Crystal record: Rh4IrPtCu6 (Cm)

This crystal was built from Rh2PtCu3 (Amm2; itself made from Rh by substitution) by replacing 50% of the Pt by Ir in an ordered pattern.

Method
Structure relaxed by r2SCAN in a DFT program. Relaxed separately: the hybrid HSE06 and PBEsol.

Computing times, on virtual CPUs of a shared AMD EPYC server
Method | k-points | One run
r2SCAN | 6×6×6 | 3 min on 1 CPU
PBEsol | 6×6×6 | 2.3 min on 1 CPU
r2SCAN+SOC | 6×6×6 | 2.8 min on 4 CPUs
HSE06 | 6×6×6 | 2.2 min on 8 CPUs
One run is the wall time to compute the 12-atom cell from scratch, at fixed geometry with those k-points, plus any analysis of its bands, orbitals and charges, which differs between methods.

HSE06 tends to make a metal's bands too wide and its moments too large, so a GGA is often nearer to measurement. The density of states is a broadened average over interpolated bands, and can be 20% or more from the value at the Fermi level itself.

Properties
Property | r2SCAN | HSE06 | PBEsol
Formation energy (eV/atom) | 0.061 | 0.070 | 0.081
Volume per atom (Å³) | 12.93 | 13.06 | 12.74
Bulk modulus (GPa) | n/a | n/a | 227
Density of states within 0.4 eV of E_F (states/eV per atom) | 1.05 | 0.64 | 1.10
Shear modulus (GPa) | n/a | n/a | 84
Debye temperature from elasticity (K) | n/a | n/a | 367

It has no band gap in r2SCAN. It has none in HSE06 either.

Stability
At 0 K, r2SCAN finds no imaginary vibration at the zone centre. In r2SCAN it is unstable against its elements.

Structure
{"space_group": "Cm (No. 8)", "abc_angstrom": [7.484, 7.546, 5.805], "angles": [90, 108.8, 90], "sites": [["Cu", "2a", 0.9959, 0, 0.9967], ["Cu", "2a", 0.5022, 0, 0.9961], ["Cu", "2a", 0.6669, 0, 0.6765], ["Cu", "2a", 0.1723, 0, 0.6797], ["Cu", "4b", 0.2485, 0.2516, 0.9938], ["Rh", "4b", 0.4175, 0.2543, 0.6695], ["Rh", "4b", 0.0821, 0.2496, 0.3282], ["Ir", "2a", 0.834, 0, 0.3382], ["Pt", "2a", 0.3326, 0, 0.3297]]}